Crystal record: EuMnSi2O6 (C2/c)

The starting structure is that of CaMnGe2O6 (C2/c), with Ca replaced by Eu, and Ge replaced by Si.

Method
VASP relaxed the atoms and the lattice in PBE+U, with PBE PAW potentials (O, Si, Mn_pv, Eu), a 520 eV cutoff, Gaussian smearing of 0.05 eV, U = 3.9 eV on Mn d, U = 6 eV on Eu f and 3×3×5 k-points along the computed cell's own vectors. The spins are collinear and spin–orbit coupling is left out, so no moment has an orbital part. An atom's moment is the part within a sphere round it, so the atoms' moments needn't add up to the cell's. In a test, such moments on V to Ni lay typically 0.2 to 0.4 μB from measured ordered moments. In a test, a search of spin orders like the one below ended with antiparallel spins for three in four known antiferromagnets, and with parallel ones for seven in eight ferromagnets.

Computing times, on virtual CPUs of a shared server
Method | k-points | Work | Runs | Total CPU time
PBE+U (VASP) | 3×3×5 | 1 cell of 20 atoms, relaxed | 6 | 96 min
A total includes any relaxation, mostly from another method's geometry, and further runs for band edges, spin states, other properties or references, whose cells and meshes can differ.

The PBE+U formation energy is against the pure elements, each relaxed by the same method but with no U on Mn. It includes the fitted corrections of Wang et al. (2021) that the Materials Project uses: −0.687 eV for each O and −1.668 eV for each Mn. In a test on known compounds, such values lay typically 0.05 eV per atom from measured enthalpies, and over 0.18 in one case of ten. It doesn't show whether the crystal is stable against other compounds.

Results
Property | Method and value
Net spin moment of the 20-atom cell | PBE+U gives 0.00 μB
Formation energy | PBE+U gives −3.086 eV/atom
Volume | PBE+U gives 12.56 Å³ per atom

In PBE+U the state given has antiparallel spins that cancel, and a gap at the computed k-points. Its spins started with sizes of 5 μB on Mn and 7 μB on Eu. The crystal was first relaxed from a start with parallel spins, and two other patterns of signs were then tried at that geometry. The lower lay 11 meV per atom of Eu or Mn below the first state, so it was relaxed in its turn and is the one given. The first had parallel spins, with a net moment of 24.00 μB for this cell. An order that wasn't tried may lie lower. The relaxation kept the symmetry of the atoms and their starting spins. Any distortions of under 0.02 Å were then averaged out.

Structure
The crystal is monoclinic (C2/c). Its 20-atom cell in fractional coordinates:
a, b, c = 6.957, 6.957, 5.359 Å; α, β, γ = 100.16°, 100.16°, 86.39°
O 0.6729 0.6415 0.0175
O 0.3585 0.3271 0.4825
O 0.3271 0.3585 0.9825
O 0.6415 0.6729 0.5175
O 0.8806 0.4049 0.6999
O 0.5951 0.1194 0.8001
O 0.1194 0.5951 0.3001
O 0.4049 0.8806 0.1999
O 0.7963 0.9671 0.352
O 0.0329 0.2037 0.148
O 0.2037 0.0329 0.648
O 0.9671 0.7963 0.852
Si 0.6271 0.8068 0.2793
Si 0.1932 0.3729 0.2207
Si 0.3729 0.1932 0.7207
Si 0.8068 0.6271 0.7793
Mn 0.9026 0.0974 0.75
Mn 0.0974 0.9026 0.25
Eu 0.694 0.306 0.25
Eu 0.306 0.694 0.75

Spin moments in μB, in the same order of atoms:
PBE+U: 0.00 0.00 0.00 0.00 0.02 0.02 −0.02 −0.02 0.01 0.01 −0.01 −0.01 0.00 0.00 0.00 0.00 4.63 −4.63 −6.74 6.74